Relaxed structures: FeCu2

Biaxial strain was applied to FeCu2 in the (001) plane. Positive strain is tensile. The atoms and the rest of the lattice relaxed, so that the only stress is the imposed one.

FeCu2 (Fmmm), -0.75% biaxial strain in the (001) plane, spin-polarized, not the ground state, relaxed in PBEsol (VASP):
{"group": "Fmmm", "cell": {"a": 3.454, "b": 3.492, "c": 11.118}, "sites": [["Cu", "8i", 0, 0, 0.3343], ["Fe", "4a", 0, 0, 0]]}

FeCu2 (Fmmm), +0.75% biaxial strain in the (001) plane, spin-polarized, not the ground state, relaxed in PBEsol (VASP):
{"group": "Fmmm", "cell": {"a": 3.506, "b": 3.545, "c": 10.898}, "sites": [["Cu", "8i", 0, 0, 0.3342], ["Fe", "4a", 0, 0, 0]]}

FeCu2 (Fmmm), +1.5% biaxial strain in the (001) plane, spin-polarized, not the ground state, relaxed in PBEsol (VASP):
{"group": "Fmmm", "cell": {"a": 3.532, "b": 3.571, "c": 10.783}, "sites": [["Cu", "8i", 0, 0, 0.3342], ["Fe", "4a", 0, 0, 0]]}

FeCu2 (Fmmm), +1.5% biaxial strain in the (001) plane, other dimensions held, spin-polarized, not the ground state, relaxed in PBEsol (VASP):
{"group": "Fmmm", "cell": {"a": 3.532, "b": 3.571, "c": 11.01}, "sites": [["Cu", "8i", 0, 0, 0.3343], ["Fe", "4a", 0, 0, 0]]}
